Relaxed structures: In4GaAs5

One point defect at a time was put into In4GaAs5: As vacancy (site 2 of 5); As-on-In antisite (site 1 of 4). The perfect cell has 30 atoms. Its lattice was held, and the atoms relaxed.

In4GaAs5 (Cm), relaxed in PBEsol (Quantum ESPRESSO):
{"group": "Cm", "cell": {"a": 7.358, "b": 4.248, "c": 17.515, "beta": 98.05}, "sites": [["As", "2a", 0.0983, 0.5, 0.7953], ["As", "2a", 0.1971, 0, 0.5912], ["As", "2a", 0.3031, 0.5, 0.409], ["As", "2a", 0.4012, 0, 0.2038], ["As", "2a", 0.4998, 0.5, 0.9995], ["Ga", "2a", 0.15, 0, 0.4497], ["In", "2a", 0.0479, 0.5, 0.6438], ["In", "2a", 0.2523, 0.5, 0.2571], ["In", "2a", 0.3509, 0, 0.0526], ["In", "2a", 0.4493, 0.5, 0.8481]]}

In4GaAs5 (Cm), relaxed in r2SCAN+rVV10 (VASP):
{"group": "Cm", "cell": {"a": 7.352, "b": 4.245, "c": 17.523, "beta": 98.04}, "sites": [["As", "2a", 0.0983, 0.5, 0.7952], ["As", "2a", 0.197, 0, 0.5911], ["As", "2a", 0.3031, 0.5, 0.4091], ["As", "2a", 0.4013, 0, 0.2038], ["As", "2a", 0.4999, 0.5, 0.9995], ["Ga", "2a", 0.15, 0, 0.45], ["In", "2a", 0.0479, 0.5, 0.6437], ["In", "2a", 0.2524, 0.5, 0.257], ["In", "2a", 0.3509, 0, 0.0525], ["In", "2a", 0.4493, 0.5, 0.8481]]}

A neutral As vacancy (site 2 of 5) in In4GaAs5 (Cm), 30-atom cell, relaxed in PBEsol (Quantum ESPRESSO):
29
Lattice="6.3719 -3.6788 0 -6.3719 -3.6788 0 0 2.4526 -17.3424" pbc="T T T"
In -0.041 -4.896 -14.767
In -2.124 -1.266 -14.78
In 2.165 -1.217 -14.767
As 4.248 -2.486 -13.802
As -4.271 -2.445 -13.836
As 0.023 -2.445 -13.836
In -4.253 -2.456 -11.173
In 0.005 -2.456 -11.173
In 4.248 -2.471 -11.128
As -2.124 -3.673 -10.234
As 2.108 -3.694 -10.206
As 0.016 -0.015 -10.206
Ga -2.124 -3.676 -7.742
Ga 2.136 -3.683 -7.71
Ga -0.012 -0.004 -7.71
As -0.038 -4.92 -7.004
As -2.124 -1.199 -6.966
As 2.162 -1.241 -7.004
In -0.298 -4.987 -4.313
In 2.422 -1.309 -4.313
In -2.124 -0.866 -4.257
As -4.285 -2.41 -3.596
As 0.037 -2.41 -3.596
In 4.248 -2.492 -1.221
In -4.254 -2.48 -0.976
In 0.007 -2.48 -0.976
As -2.124 -3.754 -0.109
As 2.166 -3.685 -0.089
As 6.33 -3.685 -0.089

A neutral As-on-In antisite (site 1 of 4) in In4GaAs5 (Cm), 30-atom cell, spin-polarized, relaxed in PBEsol (Quantum ESPRESSO):
30
Lattice="6.3719 -3.6788 0 -6.3719 -3.6788 0 0 2.4526 -17.3424" pbc="T T T"
As -2.124 -1.257 -17.322
As 2.153 -1.211 -17.333
As 6.342 -1.211 -17.333
In -0.016 -4.888 -14.691
In -2.124 -1.229 -14.68
In 2.14 -1.209 -14.691
As 4.248 -2.451 -13.782
As -4.261 -2.437 -13.791
As 0.013 -2.437 -13.791
In -4.249 -2.457 -11.156
In 0.001 -2.457 -11.156
In 4.248 -2.454 -11.15
As -2.124 -3.681 -10.252
As 2.123 -3.685 -10.254
As 0.001 -0.006 -10.254
Ga -2.124 -3.678 -7.795
Ga 2.121 -3.679 -7.796
Ga 0.003 0 -7.796
As -0.001 -4.906 -7.101
As -2.124 -1.224 -7.106
As 2.125 -1.227 -7.101
In -0.006 -4.914 -4.469
In -2.124 -1.228 -4.473
In 2.13 -1.235 -4.469
As -4.248 -2.458 -3.553
As 0 -2.458 -3.553
As 4.248 -2.464 -3.523
In -4.245 -2.453 -0.936
In -0.003 -2.453 -0.936
As 4.248 -2.452 -0.899

A neutral As-on-In antisite (site 1 of 4) in In4GaAs5 (Cm), 30-atom cell, spin-polarized, relaxed in r2SCAN+rVV10 (VASP):
30
Lattice="6.3668 -3.6759 0 -6.3668 -3.6759 0 0 2.4506 -17.3506" pbc="T T T"
As -0.03 -4.884 -17.337
As -2.122 -1.254 -17.326
As 2.152 -1.208 -17.337
In -0.013 -4.884 -14.695
In -2.122 -1.225 -14.684
In 2.135 -1.208 -14.695
As -4.255 -2.436 -13.793
As 0.011 -2.436 -13.793
As 4.245 -2.446 -13.786
In -4.245 -2.454 -11.157
In 0 -2.454 -11.157
In 4.245 -2.452 -11.153
As -2.122 -3.678 -10.253
As 2.122 -3.681 -10.257
As 0.001 -0.005 -10.257
Ga -2.122 -3.677 -7.8
Ga 2.121 -3.678 -7.804
Ga 0.002 -0.002 -7.804
As 0 -4.904 -7.109
As -2.122 -1.226 -7.112
As 2.122 -1.228 -7.109
In -0.003 -4.91 -4.477
In -2.122 -1.228 -4.48
In 2.125 -1.234 -4.477
As -4.244 -2.457 -3.553
As -0.001 -2.457 -3.553
As 4.245 -2.461 -3.538
In -4.242 -2.451 -0.937
In -0.003 -2.451 -0.937
As 4.245 -2.448 -0.901
